Relaxed structures: GeBi4Te7

In GeBi4Te7 at 4 GPa, every Ge atom was replaced by Cd or Pb. Each began in the structure of GeBi4Te7, and the atoms and the lattice relaxed at 4 GPa within its symmetry.

CdBi4Te7 (P-3m1), at 4 GPa, relaxed in rev-vdW-DF2 (Quantum ESPRESSO):
{"group": "P-3m1", "cell": {"a": 4.314, "c": 22.965}, "sites": [["Bi", "2d", "1/3", "2/3", 0.0871], ["Bi", "2d", "1/3", "2/3", 0.3415], ["Cd", "1b", 0, 0, 0.5], ["Te", "1a", 0, 0, 0], ["Te", "2c", 0, 0, 0.2659], ["Te", "2d", "1/3", "2/3", 0.5709], ["Te", "2d", "1/3", "2/3", 0.8369]]}

PbBi4Te7 (P-3m1), at 4 GPa, relaxed in rev-vdW-DF2 (Quantum ESPRESSO):
{"group": "P-3m1", "cell": {"a": 4.339, "c": 23.372}, "sites": [["Bi", "2d", "1/3", "2/3", 0.0849], ["Bi", "2d", "1/3", "2/3", 0.3329], ["Pb", "1b", 0, 0, 0.5], ["Te", "1a", 0, 0, 0], ["Te", "2c", 0, 0, 0.2591], ["Te", "2d", "1/3", "2/3", 0.5821], ["Te", "2d", "1/3", "2/3", 0.841]]}
